Orthorhombic Ti4Ni2Si3Ge from first principles

This crystal was derived from Ti2PdSi2 (P4/mbm) by replacing 25% of the Si by Ge in an ordered pattern, then replacing Pd by Ni.

We optimised the atoms and lattice with plane-wave r2SCAN in our DFT code, keeping the symmetry. For comparison we relaxed it with the hybrid HSE06 (our DFT code).

Computing times, on virtual CPUs of a shared AMD EPYC server
Method | k-points | One run
r2SCAN (our DFT code) | 5×5×8 | 77 s on 1 CPU
r2SCAN (VASP) | 5×5×8 | not given
LAK (VASP) | 5×5×8 | not given
HSE06 (our DFT code) | 5×5×8 | 96 s on 4 CPUs
HSEsol (our DFT code) | 5×5×8 | 96 s on 4 CPUs
RPA@r2SCAN (VASP) | n/a | not given
One run is the wall time to compute the 10-atom cell from scratch, at fixed geometry with those k-points, plus any analysis of its bands, orbitals and charges, which differs between methods. The RPA's time for a cell covers about twenty starts of its program, on the primitive cell and several k-meshes, which count as one run.

The properties listed below are for a state with no moment on Ni. HSE06 tends to make a metal's bands too wide and its moments too large, so a GGA is often nearer to measurement. The density of states is a broadened average over interpolated bands, and can be 20% or more from the value at the Fermi level itself.

The crystal is orthorhombic (Amm2). Its primitive cell in JSON:
{"lattice_angstrom": [[6.0141, -0.0051, 0.0], [-0.0051, 6.0141, 0.0], [0.0, 0.0, 3.8663]], "species": ["Ge", "Si", "Si", "Si", "Ti", "Ti", "Ti", "Ti", "Ni", "Ni"], "fractional": [[0.3612, 0.8612, 0.5], [0.6412, 0.1412, 0.5], [0.1367, 0.3614, 0.5], [0.8614, 0.6367, 0.5], [0.1643, 0.6643, 0.0], [0.8324, 0.3324, 0.0], [0.334, 0.1733, 0.0], [0.6733, 0.834, 0.0], [0.9929, 0.0025, 0.5], [0.5025, 0.4929, 0.5]]}

At 0 K, the machine-learned potential MACE-MPA-0 finds no imaginary vibration in a supercell of 80 atoms. The RPA's numerical error is about 5 meV per atom in a crystal with a clear gap and 15 in one without, or at times three times that, so it doesn't resolve smaller differences. Its formation energies count from magnetic elements whose own energies can be 0.1 to 0.2 eV per atom off. In RPA@r2SCAN (VASP), at the r2SCAN geometry, this crystal's formation energy from the elements is −0.642 eV/atom.

Property | Method and value
Formation energy (eV/atom) | r2SCAN gives −0.718, HSE06 gives −0.740
Volume per atom (Å³) | r2SCAN gives 13.98, HSE06 gives 13.86
Density of states at E_F (states/eV per atom) | r2SCAN gives 0.55, HSE06 gives 0.36

It has no band gap in r2SCAN, and the states at the Fermi level are mainly Ti d. It has none in HSE06 or HSEsol either.